Relaxed structures: Na2Te

Films of Na2Te with (110) faces were cut to different thicknesses. Each has the bulk's composition, and bare surfaces. The in-plane lattice was held at the bulk's, and all atoms relaxed.

The (110) surface of Na2Te (Fm-3m), 7.8 Å film, relaxed in PBE (VASP):
9
Lattice="5.1769 0 0 0 7.3212 0 0 0 18.1793" pbc="T T F"
Te 2.588 3.661 6.498
Na 0 2.005 6.647
Na 0 5.316 6.647
Te 0 0 9.09
Na 2.588 1.885 9.09
Na 2.588 5.436 9.09
Na 0 2.005 11.533
Na 0 5.316 11.533
Te 2.588 3.661 11.681

The (110) surface of Na2Te (Fm-3m), 10.4 Å film, relaxed in PBE (VASP):
12
Lattice="5.1769 0 0 0 7.3212 0 0 0 20.7689" pbc="T T F"
Te 2.588 3.661 6.544
Na 0 2.001 6.624
Na 0 5.32 6.624
Te 0 0 9.018
Na 2.588 1.85 9.092
Na 2.588 5.471 9.092
Na 0 1.81 11.677
Na 0 5.511 11.677
Te 2.588 3.661 11.751
Na 2.588 1.66 14.144
Na 2.588 5.661 14.144
Te 0 0 14.225

The (110) surface of Na2Te (Fm-3m), 12.9 Å film, relaxed in PBE (VASP):
15
Lattice="5.1769 0 0 0 7.3212 0 0 0 23.3586" pbc="T T F"
Te 2.588 3.661 6.514
Na 0 2.002 6.626
Na 0 5.319 6.626
Te 0 0 9.042
Na 2.588 1.857 9.072
Na 2.588 5.465 9.072
Na 0 1.833 11.679
Te 2.588 3.661 11.679
Na 0 5.488 11.679
Te 0 0 14.316
Na 2.588 1.857 14.286
Na 2.588 5.465 14.286
Na 0 2.002 16.733
Na 0 5.319 16.733
Te 2.588 3.661 16.844

The (110) surface of Na2Te (Fm-3m), 15.5 Å film, relaxed in PBE (VASP):
18
Lattice="5.1769 0 0 0 7.3212 0 0 0 25.9482" pbc="T T F"
Te 2.588 3.661 6.523
Na 0 2.002 6.622
Na 0 5.319 6.622
Te 0 0 9.028
Na 2.588 1.855 9.078
Na 2.588 5.466 9.078
Na 0 1.83 11.664
Te 2.588 3.661 11.705
Na 0 5.491 11.664
Te 0 0 14.244
Na 2.588 1.83 14.285
Na 2.588 5.491 14.285
Na 0 1.806 16.87
Te 2.588 3.661 16.92
Na 0 5.515 16.87
Na 2.588 1.658 19.326
Na 2.588 5.663 19.326
Te 0 0 19.425
